Crystal record: CaSc2In3 (Cmmm)

This crystal was built from MgSc2In3 (Cmmm) by replacing Mg by Ca.

How was it computed?
r2SCAN: meta-GGA DFT (our DFT code), gave the structure
HSE06: hybrid DFT (our DFT code), relaxed for itself
PBEsol: plane-wave DFT (our DFT code), relaxed for itself
PET-OMat-S: machine-learned potential, relaxed for itself

Computing times, on virtual CPUs of a shared AMD EPYC server
Method | k-points | One run
r2SCAN (our DFT code) | 9×9×8 | 78 s on 1 CPU
r2SCAN (VASP) | 9×9×8 | not given
PBEsol (our DFT code) | 9×9×8 | 70 s on 1 CPU
r2SCAN+SOC (our DFT code) | 9×9×8 | 89 s on 2 CPUs
HSE12s (our DFT code) | 7×7×7 | 51 s on 6 CPUs
HSE06 (our DFT code) | 7×7×7 | 42 s on 6 CPUs
PET-OMat-S | n/a | under 1 s on 1 CPU
One run is the wall time to compute the 6-atom cell from scratch, at fixed geometry with those k-points, plus any analysis of its bands, orbitals and charges, which differs between methods.

HSE06 tends to make a metal's bands too wide and its moments too large, so a GGA is often nearer to measurement. The density of states is a broadened average over interpolated bands, and can be 20% or more from the value at the Fermi level itself.

Where are the atoms?
Orthorhombic, Cmmm (No. 65), with a = 4.285 Å, b = 14.449 Å, c = 4.702 Å
Ca 2c (0, 1/2, 1/2)
Sc 4i (0, 0.3366, 0)
In 2a (0, 0, 0), 4j (0, 0.1768, 1/2)

What is known of its stability?
At 0 K, r2SCAN finds no imaginary vibration at the zone centre, though PET-OMat-S finds a vibration that is very soft or unstable.

What does the calculation predict?
Property | Method and value
Formation energy (eV/atom) | r2SCAN gives −0.435, HSE06 gives −0.379, PBEsol gives −0.389, PET-OMat-S gives −0.350
Volume per atom (Å³) | r2SCAN gives 24.26, HSE06 gives 24.43, PBEsol gives 23.48, PET-OMat-S gives 24.74
Bulk modulus (GPa) | HSE06 gives 55, PBEsol gives 58, PET-OMat-S gives 51
Density of states at E_F (states/eV per atom) | r2SCAN gives 0.79, HSE06 gives 0.60, PBEsol gives 0.87
Shear modulus (GPa) | HSE06 gives 28, PBEsol gives 28, PET-OMat-S gives 25
Debye temperature from elasticity (K) | HSE06 gives 260, PBEsol gives 260, PET-OMat-S gives 250

It has no band gap in r2SCAN, and the states at the Fermi level are mainly Sc d. It has none in HSE12s or HSE06 either.